Relaxed structures: RbC3O3

One point defect at a time was put into RbC3O3: C vacancy (site 2 of 2); Rb vacancy. The perfect cell has 28 atoms. Its lattice was held, and the atoms relaxed.

RbC3O3 (C2/m), relaxed in HSE06 (VASP):
{"group": "C2/m", "cell": {"a": 12.604, "b": 8.417, "c": 3.999, "beta": 94.38}, "sites": [["C", "4g", 0, 0.3242, 0], ["C", "8j", 0.0883, 0.4123, 0.8646], ["O", "4g", 0, 0.1767, 0], ["O", "8j", 0.1629, 0.3399, 0.7495], ["Rb", "4i", 0.1615, 0, 0.5837]]}

RbC3O3 (C2/m), relaxed in PBEsol (VASP):
{"group": "C2/m", "cell": {"a": 12.426, "b": 8.379, "c": 3.813, "beta": 97.14}, "sites": [["C", "4g", 0, 0.3228, 0], ["C", "8j", 0.0891, 0.4116, 0.8651], ["O", "4g", 0, 0.1733, 0], ["O", "8j", 0.1651, 0.3383, 0.7499], ["Rb", "4i", 0.1613, 0, 0.5823]]}

RbC3O3 (C2/m), relaxed in r2SCAN (VASP):
{"group": "C2/m", "cell": {"a": 12.471, "b": 8.407, "c": 3.75, "beta": 98.16}, "sites": [["C", "4g", 0, 0.3235, 0], ["C", "8j", 0.0889, 0.412, 0.8686], ["O", "4g", 0, 0.1749, 0], ["O", "8j", 0.1645, 0.3393, 0.7555], ["Rb", "4i", 0.1618, 0, 0.585]]}

A neutral C vacancy (site 2 of 2) in RbC3O3 (C2/m), 28-atom cell, relaxed in HSE06 (VASP):
27
Lattice="-0.769 0 7.96 5.9164 -4.2084 4.1057 5.9164 4.2084 4.1057" pbc="T T T"
Rb 2.067 0.218 2.657
C 6.04 -1.608 4.25
O 6.161 -2.815 4.277
C 4.721 0.524 4.618
C 4.841 -0.894 4.772
O 3.67 1.129 5.028
O 3.956 -1.601 5.313
Rb 1.576 -0.268 6.508
O 7.702 1.537 7.088
O 7.754 -1.152 7.164
C 6.706 0.92 7.491
C 6.751 -0.551 7.579
O 5.441 2.88 7.813
C 5.483 1.64 7.886
C 5.649 -1.292 8.226
C 4.302 0.882 8.335
O 5.766 -2.499 8.478
C 4.392 -0.579 8.53
O 3.24 1.473 8.593
O 3.409 -1.203 8.959
Rb 9.734 -0.298 9.6
O 7.264 0.983 11.127
C 6.258 0.46 11.556
O 6.319 -0.909 11.676
O 5.029 2.453 11.7
C 5.026 1.216 11.935
Rb 9.314 0.096 13.688

A neutral C vacancy (site 2 of 2) in RbC3O3 (C2/m), 28-atom cell, relaxed in PBEsol (VASP):
27
Lattice="-0.9284 0 7.5684 5.7489 -4.1895 3.7678 5.7489 4.1895 3.7678" pbc="T T T"
Rb 1.96 0.13 2.394
C 5.816 -1.558 3.846
C 4.574 0.609 4.327
C 4.644 -0.83 4.401
O 3.55 1.225 4.787
O 3.72 -1.523 4.918
Rb 1.363 -0.226 6.064
O 7.502 -1.239 6.552
O 7.507 1.471 6.608
C 6.49 -0.628 6.972
C 6.483 0.849 6.972
C 5.278 1.58 7.422
O 5.286 2.835 7.456
C 5.356 -1.374 7.565
O 5.428 -2.614 7.718
C 4.068 0.833 7.82
C 4.134 -0.639 7.963
O 3.011 1.444 8.114
O 3.153 -1.26 8.441
Rb 9.418 -0.185 9.02
O 6.971 1.037 10.415
C 5.943 0.525 10.84
O 5.959 -0.866 10.887
O 4.798 2.563 11.15
C 4.753 1.303 11.289
O 4.978 -2.78 11.397
Rb 8.912 0.057 12.864

A neutral C vacancy (site 2 of 2) in RbC3O3 (C2/m), 28-atom cell, relaxed in r2SCAN (VASP):
27
Lattice="-0.9891 0 7.4351 5.7405 -4.2034 3.6544 5.7405 4.2034 3.6544" pbc="T T T"
Rb 1.893 0.065 2.264
C 4.632 -0.779 4.223
C 4.579 0.659 4.173
O 3.554 1.276 4.625
O 3.701 -1.471 4.717
Rb 1.314 -0.181 5.882
O 7.43 -1.285 6.363
O 7.474 1.418 6.502
C 6.433 -0.675 6.805
C 6.445 0.801 6.847
C 5.246 1.537 7.3
C 5.284 -1.419 7.365
O 5.264 2.787 7.355
O 5.327 -2.663 7.459
C 4.026 0.795 7.674
C 4.081 -0.678 7.798
O 2.972 1.409 7.955
O 3.103 -1.295 8.276
Rb 9.391 -0.128 8.837
O 6.937 1.076 10.189
O 5.903 -0.822 10.614
C 5.905 0.574 10.601
O 4.804 2.616 10.995
O 4.904 -2.731 11.094
C 4.821 -1.514 11.119
C 4.725 1.353 11.068
Rb 8.832 0.02 12.608

A neutral Rb vacancy in RbC3O3 (C2/m), 28-atom cell, spin-polarized, relaxed in HSE06 (VASP):
27
Lattice="-0.769 0 7.96 5.9164 -4.2084 4.1057 5.9164 4.2084 4.1057" pbc="T T T"
C 5.041 -0.738 4.714
C 5.041 0.738 4.714
O 4.228 -1.351 5.416
O 4.228 1.351 5.416
Rb 1.49 0 6.005
O 7.609 -1.354 7.524
O 7.609 1.354 7.524
C 6.594 -0.748 7.843
C 6.594 0.748 7.843
C 5.36 -1.495 8.239
C 5.36 1.495 8.239
O 5.367 -2.717 8.29
O 5.367 2.717 8.29
C 4.102 -0.751 8.584
C 4.102 0.751 8.584
O 3.094 -1.369 8.881
O 3.094 1.369 8.881
Rb 9.991 0 9.924
O 7.38 -1.352 10.843
O 7.38 1.352 10.843
C 6.411 -0.741 11.306
C 6.411 0.741 11.306
O 5.077 -2.677 11.594
O 5.077 2.677 11.594
C 5.221 -1.47 11.807
C 5.221 1.47 11.807
Rb 9.095 0 13.952

A neutral Rb vacancy in RbC3O3 (C2/m), 28-atom cell, spin-polarized, relaxed in PBEsol (VASP):
27
Lattice="-0.9284 0 7.5684 5.7489 -4.1895 3.7678 5.7489 4.1895 3.7678" pbc="T T T"
C 4.858 -0.74 4.368
C 4.858 0.74 4.368
O 4.04 -1.355 5.078
O 4.04 1.355 5.078
Rb 1.343 0 5.649
O 7.38 -1.361 6.998
O 7.38 1.361 6.998
C 6.349 -0.748 7.305
C 6.349 0.748 7.305
O 5.119 -2.731 7.747
C 5.111 -1.494 7.694
C 5.111 1.494 7.694
O 5.119 2.731 7.747
C 3.857 -0.751 8.047
C 3.857 0.751 8.047
O 2.842 -1.374 8.367
O 2.842 1.374 8.367
Rb 9.619 0 9.163
O 7.088 -1.357 10.166
O 7.088 1.357 10.166
C 6.093 -0.745 10.592
C 6.093 0.745 10.592
O 4.762 -2.7 10.882
O 4.762 2.7 10.882
C 4.893 -1.481 11.08
C 4.893 1.481 11.08
Rb 8.634 0 12.938

A neutral Rb vacancy in RbC3O3 (C2/m), 28-atom cell, spin-polarized, relaxed in r2SCAN (VASP):
27
Lattice="-0.9891 0 7.4351 5.7405 -4.2034 3.6544 5.7405 4.2034 3.6544" pbc="T T T"
C 4.806 -0.741 4.217
C 4.806 0.741 4.217
O 3.954 -1.353 4.881
O 3.954 1.353 4.881
Rb 1.304 0 5.581
O 7.349 -1.359 6.797
O 7.349 1.359 6.797
C 6.322 -0.748 7.11
C 6.322 0.748 7.11
O 5.086 -2.728 7.532
C 5.086 -1.495 7.503
C 5.086 1.495 7.503
O 5.086 2.728 7.532
C 3.841 -0.751 7.889
C 3.841 0.751 7.889
O 2.833 -1.369 8.22
O 2.833 1.369 8.22
Rb 9.554 0 8.88
O 7.032 -1.352 9.977
O 7.032 1.352 9.977
C 6.032 -0.744 10.39
C 6.032 0.744 10.39
O 4.713 -2.702 10.669
O 4.713 2.702 10.669
C 4.827 -1.483 10.855
C 4.827 1.483 10.855
Rb 8.566 0 12.598
